Crystal record: Sn2SrCaTi4O12 (I4/mmm)

This crystal was modelled from BaSrTi2O6 (P4/mmm; itself made from SrTiO3 by substitution) by replacing 50% of the Sr by Ca in an ordered pattern, then replacing Ba by Sn.

The geometry is from LDA (our DFT code, 420 eV cutoff) under symmetry constraints. Single-point runs followed with the hybrid PBE0 (our DFT code) and PBE+U (VASP; U = 3 eV on Ti d). Values from the machine-learned potential SevenNet-0 follow a separate relaxation.

Computing times, on virtual CPUs of a shared Intel Xeon (Granite Rapids) server
Method | k-points | One run
LDA (our DFT code) | 4×4×4 | 28 s on 1 CPU
PBE+U (VASP) | 4×4×4 | not given
r2SCAN (VASP) | 4×4×4 | not given
PBE0 (our DFT code) | 2×2×2 | 2 min on 1 CPU
SevenNet-0 | n/a | under 1 s on 1 CPU
One run is the wall time to compute the 20-atom cell from scratch, at fixed geometry with those k-points, plus any analysis of its bands, orbitals and charges, which differs between methods.

A machine-learned potential finds that this structure, once disturbed, distorts and gains at least 76 meV per atom. In LDA, the valence edge lies off the points of symmetry and was only roughly located, which at times puts the hole mass 10% or more off.

The crystal is tetragonal, I4/mmm (No. 139), with a = 5.452 Å, c = 15.390 Å. Its sites are O 16m (0.243, 0.243, 0.1210), 4d (0, 1/2, 1/4), 4c (0, 1/2, 0); Ti 8g (0, 1/2, 0.1239); Ca 2a (0, 0, 0); Sr 2b (0, 0, 1/2); Sn 4e (0, 0, 0.2323).

At 0 K, LDA finds it unstable, with imaginary vibration at the zone centre (down to 160i cm⁻¹).

Property | Method and value
Band gap (eV) | LDA gives 1.30, PBE0 gives 3.08, PBE+U gives 1.69
Formation energy (eV/atom) | LDA gives −3.021, SevenNet-0 gives −2.702
Volume per atom (Å³) | LDA gives 11.43, SevenNet-0 gives 12.23
Harmonic-mean hole mass (m_e) | LDA gives 0.89, PBE+U gives 0.88
Highest TO phonon at Γ (cm⁻¹) | LDA gives 854, SevenNet-0 gives 768

In LDA the gap is indirect; the valence edge is mainly O p and Sn s; the conduction edge is mainly Ti d.